Trigonal Sr3RhCrO6 from first principles

The starting structure is that of Sr3CuRhO6 (C2/c), with Cu replaced by Cr.

VASP relaxed the atoms and the lattice in PBE+U, with PBE PAW potentials (O, Cr_pv, Sr_sv, Rh_pv), a 520 eV cutoff, Gaussian smearing of 0.05 eV, U = 3.7 eV on Cr d and 4×4×4 k-points along the computed cell's own vectors. r2SCAN was run once at that geometry, with no U, from the same starting spins. Its potential for Cr has the 3p shell in the core. The spins are collinear and spin–orbit coupling is left out, so no moment has an orbital part. An atom's moment is the part within a sphere round it, so the atoms' moments needn't add up to the cell's. In a test, such moments on V to Ni lay typically 0.2 to 0.4 μB from measured ordered moments. In a test, a search of spin orders like the one below ended with antiparallel spins for three in four known antiferromagnets, and with parallel ones for seven in eight ferromagnets.

Computing times, on virtual CPUs of a shared Intel Xeon server
Method | k-points | Work | Runs | Total CPU time
PBE+U (VASP) | 4×4×4 | 1 cell of 22 atoms, relaxed | 5 | 81 min
r2SCAN (VASP) | 4×4×4 | 1 cell of 22 atoms, fixed geometry | 1 | 36 min
A total includes any relaxation, mostly from another method's geometry, and further runs for band edges, spin states, other properties or references, whose cells and meshes can differ.

The PBE+U formation energy is against the pure elements, each relaxed by the same method but with no U on Cr. It includes the fitted corrections of Wang et al. (2021) that the Materials Project uses: −0.687 eV for each O and −1.999 eV for each Cr. In a test on known compounds, such values lay typically 0.05 eV per atom from measured enthalpies, and over 0.18 in one case of ten. It doesn't show whether the crystal is stable against other compounds.

The crystal is trigonal (R-3c). Its 22-atom cell in extended XYZ format, in Å:
22
Lattice="4.6492 -4.822 -0.0524 4.6492 4.822 -0.0524 -0.2761 0 6.6928" pbc="T T T"
O 5.154 -1.466 0.107
O 4.006 -1.466 3.135
O 3.868 1.466 6.481
O 5.016 1.466 3.453
O 8.195 -0.879 0.556
O 0.966 -0.879 2.685
O 0.828 0.879 6.032
O 8.057 0.879 3.903
O 6.442 -1.825 4.657
O 2.442 -1.825 5.277
O 6.58 1.825 1.311
O 2.58 1.825 1.931
Cr 4.58 2.411 1.621
Cr 4.442 -2.411 4.967
Sr 4.58 -3.672 1.621
Sr 4.442 3.672 4.967
Sr 2.762 0.631 4.111
Sr 6.123 0.631 5.823
Sr 6.261 -0.631 2.477
Sr 2.9 -0.631 0.765
Rh 2.325 2.411 -0.026
Rh 2.187 -2.411 3.32

Spin moments in μB, in the same order of atoms:
PBE+U: 0.02 0.02 −0.02 −0.02 −0.02 −0.02 0.02 0.02 0.02 0.02 −0.02 −0.02 2.98 −2.98 0.00 0.00 0.00 0.00 0.00 0.00 0.00 0.00
r2SCAN: 0.00 0.00 0.00 0.00 0.00 0.00 0.00 0.00 0.00 0.00 0.00 0.00 2.88 −2.88 0.00 0.00 0.00 0.00 0.00 0.00 0.00 0.00

Net spin moment of the 22-atom cell: PBE+U gives 0.00 μB, r2SCAN gives 0.00 μB
Formation energy: PBE+U gives −2.552 eV/atom
Volume: PBE+U gives 13.63 Å³ per atom

In PBE+U the state given has antiparallel spins that cancel, and a gap at the computed k-points. Its spins started with sizes of 4 μB on Cr. The crystal was first relaxed from a start with parallel spins, and one other pattern of signs was then tried at that geometry. That lay 3 meV per atom of Cr below the first state, so it was relaxed in its turn and is the one given. The first had parallel spins, with a net moment of 6.00 μB for this cell. So small a difference leaves the true order open. The relaxation kept the symmetry of the atoms and their starting spins. Any distortions of under 0.02 Å were then averaged out. The crystal started in the space group C2/c and ended in R-3c. That change may belong to this one state at 0 K, and need not be seen in a sample.